Relaxed structures: CdZnPb2Sb4

In CdZnPb2Sb4, every Sb atom was replaced by As or Bi. Each began in the structure of CdZnPb2Sb4, and the atoms and the lattice relaxed within its symmetry.

CdZnPb2As4 (I-4), relaxed in HSE06 (our DFT code):
{"group": "I-4", "cell": {"a": 6.086, "c": 12.245}, "sites": [["As", "8g", 0.2309, 0.2616, 0.8704], ["Cd", "2a", 0, 0, 0], ["Pb", "2b", 0, 0, 0.5], ["Pb", "2c", 0, 0.5, 0.25], ["Zn", "2d", 0, 0.5, 0.75]]}

CdZnPb2Bi4 (I-4), relaxed in PBEsol (our DFT code):
{"group": "I-4", "cell": {"a": 6.64, "c": 13.479}, "sites": [["Bi", "8g", 0.2221, 0.2613, 0.8708], ["Cd", "2a", 0, 0, 0], ["Pb", "2b", 0, 0, 0.5], ["Pb", "2c", 0, 0.5, 0.25], ["Zn", "2d", 0, 0.5, 0.75]]}

CdZnPb2Bi4 (I-4), relaxed in HSE06 (our DFT code):
{"group": "I-4", "cell": {"a": 6.695, "c": 13.538}, "sites": [["Bi", "8g", 0.2273, 0.2603, 0.8711], ["Cd", "2a", 0, 0, 0], ["Pb", "2b", 0, 0, 0.5], ["Pb", "2c", 0, 0.5, 0.25], ["Zn", "2d", 0, 0.5, 0.75]]}

CdZnPb2Bi4 (I-4), relaxed in LDA (CP2K):
{"group": "I-4", "cell": {"a": 6.544, "c": 13.199}, "sites": [["Bi", "8g", 0.2266, 0.2612, 0.8708], ["Cd", "2a", 0, 0, 0], ["Pb", "2b", 0, 0, 0.5], ["Pb", "2c", 0, 0.5, 0.25], ["Zn", "2d", 0, 0.5, 0.75]]}

CdZnPb2As4 (I-4), held on the lattice of CdZnPb2Sb4, relaxed in r2SCAN (our DFT code):
{"group": "I-4", "cell": {"a": 6.506, "c": 13.145}, "sites": [["As", "8g", 0.2314, 0.2619, 0.8706], ["Cd", "2a", 0, 0, 0], ["Pb", "2b", 0, 0, 0.5], ["Pb", "2c", 0, 0.5, 0.25], ["Zn", "2d", 0, 0.5, 0.75]]}

CdZnPb2As4 (I-4), held on the lattice of CdZnPb2Sb4, relaxed in PBEsol (our DFT code):
{"group": "I-4", "cell": {"a": 6.458, "c": 13.064}, "sites": [["As", "8g", 0.229, 0.2616, 0.8707], ["Cd", "2a", 0, 0, 0], ["Pb", "2b", 0, 0, 0.5], ["Pb", "2c", 0, 0.5, 0.25], ["Zn", "2d", 0, 0.5, 0.75]]}

CdZnPb2As4 (I-4), held on the lattice of CdZnPb2Sb4, relaxed in HSE06 (our DFT code):
{"group": "I-4", "cell": {"a": 6.511, "c": 13.119}, "sites": [["As", "8g", 0.2371, 0.2599, 0.8712], ["Cd", "2a", 0, 0, 0], ["Pb", "2b", 0, 0, 0.5], ["Pb", "2c", 0, 0.5, 0.25], ["Zn", "2d", 0, 0.5, 0.75]]}
